Relaxed structures: Rb2MnF4

In Rb2MnF4, one Mn atom in 4 was replaced by Al, Cu or Au. All runs used one cell of 28 atoms, in which the atoms and the lattice relaxed.

Rb2MnF4 (Fmmm), spin-polarized, relaxed in PBEsol (VASP):
{"group": "Fmmm", "cell": {"a": 5.958, "b": 5.958, "c": 13.732}, "sites": [["F", "8e", 0.25, 0.25, 0], ["F", "8i", 0, 0, 0.1524], ["Mn", "4a", 0, 0, 0], ["Rb", "8i", 0, 0, 0.354]]}

Al substituting for Mn in Rb2MnF4 (Fmmm), 1 in 4, spin-polarized, relaxed in PBEsol (VASP):
{"group": "C2/m", "cell": {"a": 11.953, "b": 11.954, "c": 7.459, "beta": 113.27}, "sites": [["Al", "2a", 0, 0, 0], ["F", "4i", 0.0648, 0, 0.2678], ["F", "4i", 0.0759, 0.5, 0.3069], ["F", "8j", 0.1093, 0.1088, 0.001], ["F", "8j", 0.1253, 0.3756, 0.001], ["F", "8j", 0.1752, 0.2486, 0.6997], ["Mn", "2b", 0, 0.5, 0], ["Mn", "4e", 0.25, 0.25, 0], ["Rb", "4i", 0.1746, 0.5, 0.7106], ["Rb", "4i", 0.1809, 0, 0.7071], ["Rb", "8j", 0.0719, 0.2535, 0.2911]]}

Cu substituting for Mn in Rb2MnF4 (Fmmm), 1 in 4, spin-polarized, relaxed in PBEsol (VASP):
{"group": "C2/m", "cell": {"a": 11.937, "b": 11.933, "c": 7.401, "beta": 113.8}, "sites": [["Cu", "2a", 0, 0, 0], ["F", "4i", 0.0716, 0, 0.2909], ["F", "4i", 0.0784, 0.5, 0.3066], ["F", "8j", 0.1246, 0.3751, 0.9991], ["F", "8j", 0.1317, 0.1314, 0.0005], ["F", "8j", 0.1745, 0.2488, 0.6977], ["Mn", "2b", 0, 0.5, 0], ["Mn", "4e", 0.25, 0.25, 0], ["Rb", "4i", 0.1747, 0, 0.7096], ["Rb", "4i", 0.1806, 0.5, 0.7105], ["Rb", "8j", 0.0722, 0.247, 0.2883]]}

Au substituting for Mn in Rb2MnF4 (Fmmm), 1 in 4, spin-polarized, relaxed in PBEsol (VASP):
{"group": "C2/m", "cell": {"a": 12.471, "b": 12.507, "c": 7.31, "beta": 115.16}, "sites": [["Au", "2a", 0, 0, 0], ["F", "4i", 0.0764, 0, 0.3149], ["F", "4i", 0.0774, 0.5, 0.3074], ["F", "8j", 0.1232, 0.3767, 0.999], ["F", "8j", 0.1442, 0.1438, 0.008], ["F", "8j", 0.172, 0.2468, 0.6983], ["Mn", "2b", 0, 0.5, 0], ["Mn", "4e", 0.25, 0.25, 0], ["Rb", "4i", 0.1786, 0, 0.7251], ["Rb", "4i", 0.1804, 0.5, 0.7166], ["Rb", "8j", 0.0693, 0.2489, 0.2818]]}
